Tetragonal Mn6AuZnN2 from first principles

This crystal was modelled from Mn6AgZnN2 (P4/mmm; itself made from Mn3AgN by substitution) by replacing Ag by Au.

The geometry is from LDA (VASP, 520 eV cutoff) under symmetry constraints. Single-point runs followed with SCAN (VASP). Values from the machine-learned potential SevenNet-0 follow a separate relaxation.

Computing times, on virtual CPUs of a shared server
Method | k-points | One run
LDA (VASP) | 9×9×5 | 3.2 min on 6 CPUs
SCAN (VASP) | 9×9×5 | 9.7 min on 16 CPUs
SevenNet-0 | n/a | under 1 s on 1 CPU
One run is the wall time to compute the 10-atom cell from scratch, at fixed geometry with those k-points, plus any analysis of its bands, orbitals and charges, which differs between methods.

The density of states is a broadened average over interpolated bands, and can be 20% or more from the value at the Fermi level itself. The formation energy's elemental references include antiferromagnetic fcc Mn. The spins were started parallel, and another order may lie lower.

The crystal is tetragonal (P4/mmm). Its primitive cell in JSON:
{"lattice_angstrom": [[2.6357, 0.0, 2.6357], [2.6357, 0.0, -2.6357], [0.0, 7.5617, 0.0]], "species": ["N", "N", "Mn", "Mn", "Mn", "Mn", "Mn", "Mn", "Zn", "Au"], "fractional": [[0.5, 0.5, 0.2534], [0.5, 0.5, 0.7466], [0.5, 0.5, 0.0], [0.5, 0.0, 0.2671], [0.0, 0.5, 0.2671], [0.5, 0.5, 0.5], [0.5, 0.0, 0.7329], [0.0, 0.5, 0.7329], [0.0, 0.0, 0.5], [0.0, 0.0, 0.0]]}

Property | LDA | SevenNet-0 | SCAN
Formation energy (eV/atom) | −0.313 | −0.229 | n/a
Spin moment per atom (μB) | 0.88 | n/a | 1.86
Volume per atom (Å³) | 10.51 | 11.82 | n/a
Bulk modulus (GPa) | n/a | 57 | n/a
Density of states at E_F (states/eV per atom) | 0.97 | n/a | 0.50

It has no band gap in LDA, and the states at the Fermi level are mainly Mn d. In Quantum ESPRESSO, LDA gives a density of states at E_F of 0.89 states/eV per atom.

At 0 K, SevenNet-0 finds no imaginary vibration in a supercell of 40 atoms.